Relaxed structures: Hg6SeS2Te3

In Hg6SeS2Te3, every Hg atom was replaced by Zn or Pb. Each began in the structure of Hg6SeS2Te3, and the atoms and the lattice relaxed within its symmetry.

Pb6SeS2Te3 (P31m), unstable to distortion according to a learned potential, relaxed in PBEsol:
{"group": "P31m", "cell": {"a": 9.056, "c": 6.403}, "sites": [["Pb", "1a", 0, 0, 0.9672], ["Pb", "2b", "1/3", "2/3", 0.9869], ["Pb", "3c", 0, 0.3415, 0.4348], ["S", "2b", "1/3", "2/3", 0.4186], ["Se", "1a", 0, 0, 0.4248], ["Te", "3c", 0, 0.3338, 0.9183]]}

Pb6SeS2Te3 (P31m), held on the lattice of Hg6SeS2Te3, relaxed in PBEsol:
{"group": "P31m", "cell": {"a": 7.63, "c": 7.237}, "sites": [["Pb", "1a", 0, 0, 0.9468], ["Pb", "2b", "1/3", "2/3", 0.9635], ["Pb", "3c", 0, 0.3617, 0.6297], ["S", "2b", "1/3", "2/3", 0.4691], ["Se", "1a", 0, 0, 0.5141], ["Te", "3c", 0, 0.3268, 0.1743]]}
